Computed properties of La5Ga2Sn (I4/mcm)

La5Ga2Sn was modelled from La5Zn2Sn (I4/mcm) by replacing Zn by Ga.

How was it computed?
Structure relaxed by r2SCAN in our DFT code. Also run on that structure: the hybrid HSE06 (our DFT code). Relaxed separately: PBEsol (our DFT code) and the machine-learned potential PET-OMat-S.

Computing times, on virtual CPUs of a shared AMD EPYC server
Method | k-points | One run
r2SCAN (our DFT code) | 5×5×5 | 78 s on 2 CPUs
r2SCAN (VASP) | 5×5×5 | not given
PBEsol (our DFT code) | 5×5×5 | 90 s on 1 CPU
SCAN+rVV10 (VASP) | 5×5×5 | not given
HSE06 (our DFT code) | 5×5×5 | 68 s on 16 CPUs
PET-OMat-S | n/a | under 1 s on 1 CPU
One run is the wall time to compute the 16-atom cell from scratch, at fixed geometry with those k-points, plus any analysis of its bands, orbitals and charges, which differs between methods.

HSE06 tends to make a metal's bands too wide and its moments too large, so a GGA is often nearer to measurement. The density of states is a broadened average over interpolated bands, and can be 20% or more from the value at the Fermi level itself.

Where are the atoms?
Tetragonal, I4/mcm (No. 140), with a = 8.564 Å, c = 13.589 Å
Ga 8h (0.371, 0.129, 0)
Sn 4a (0, 0, 1/4)
La 4c (0, 0, 0), 16l (0.167, 0.333, 0.1455)

What does the calculation predict?
Property | Method and value
Formation energy (eV/atom) | r2SCAN gives −0.653, PBEsol gives −0.559, PET-OMat-S gives −0.558
Volume per atom (Å³) | r2SCAN gives 31.14, PBEsol gives 29.31, PET-OMat-S gives 30.96
Bulk modulus (GPa) | PET-OMat-S gives 39
Density of states within 0.4 eV of E_F (states/eV per atom) | r2SCAN gives 0.97, HSE06 gives 0.76, PBEsol gives 1.23
Highest phonon at Γ (cm⁻¹) | PBEsol gives 149, PET-OMat-S gives 139

It has no band gap in r2SCAN, and the states at the Fermi level are mainly La d. It has none in HSE06 either.

What is known of its stability?
At 0 K, PBEsol finds it unstable, with imaginary vibration at the zone centre (down to 26i cm⁻¹).